Sr5Ta2Nb2O15 (P-3m1)

Sr5Ta2Nb2O15 was derived from Ba5Ta2Nb2O15 (P-3m1; itself made from Ba5Ta4O15 by substitution) by replacing Ba by Sr.

Our DFT code relaxed the cell in PBEsol, with our DFT code's soft PAW datasets, plane waves to 420 eV, Gaussian smearing of 0.02 eV. That geometry also served for the hybrid HSE06@PBE (GPAW). A copy was also relaxed with the machine-learned potential SevenNet-l3i5+D3(BJ).

Computing times, on virtual CPUs of a shared Intel Xeon (Granite Rapids) server
Method | k-points | One run
PBEsol (our DFT code) | 4×4×2 | 19 s on 1 CPU
r2SCAN (our DFT code) | 4×4×2 | 59 s on 1 CPU
HSE06@PBE (GPAW) | 2×2×1 | not given
SevenNet-l3i5+D3(BJ) | n/a | 1.2 s on 1 CPU
One run is the wall time to compute the 24-atom cell from scratch, at fixed geometry with those k-points, plus any analysis of its bands, orbitals and charges, which differs between methods.

A machine-learned potential finds that this structure, once disturbed, distorts and gains at least 9 meV per atom. The HSE06@PBE k-mesh misses a band edge, which was reached by a step of 0.08 eV along the PBEsol bands.

data_Sr5Ta2Nb2O15
_symmetry_space_group_name_H-M 'P-3m1'
_symmetry_Int_Tables_number 164
_cell_length_a 5.639
_cell_length_b 5.639
_cell_length_c 11.45
_cell_angle_alpha 90
_cell_angle_beta 90
_cell_angle_gamma 120
loop_
_atom_site_label
_atom_site_fract_x
_atom_site_fract_y
_atom_site_fract_z
O1 0.3395 0.1698 0.3926
O2 0.1649 0.3297 0.1942
O3 0 0.5 0
Nb1 0 0 0.3209
Sr1 0.6667 0.3333 0.2215
Sr2 0 0 0
Sr3 0.3333 0.6667 0.4375
Ta1 0.3333 0.6667 0.1056

At 0 K, PBEsol finds it unstable, with imaginary vibration at the zone centre (down to 125i cm⁻¹).

Property | PBEsol | HSE06@PBE | SevenNet-l3i5+D3(BJ)
Band gap (eV) | 3.11 | 4.96 | n/a
Formation energy (eV/atom) | −3.064 | n/a | −3.016
Volume per atom (Å³) | 13.14 | n/a | 13.51
Bulk modulus (GPa) | 132 | n/a | 125
Harmonic-mean electron mass (m_e) | 0.708 | n/a | n/a

In PBEsol the gap is indirect; the valence edge is mainly O p; the conduction edge is mainly Ta d.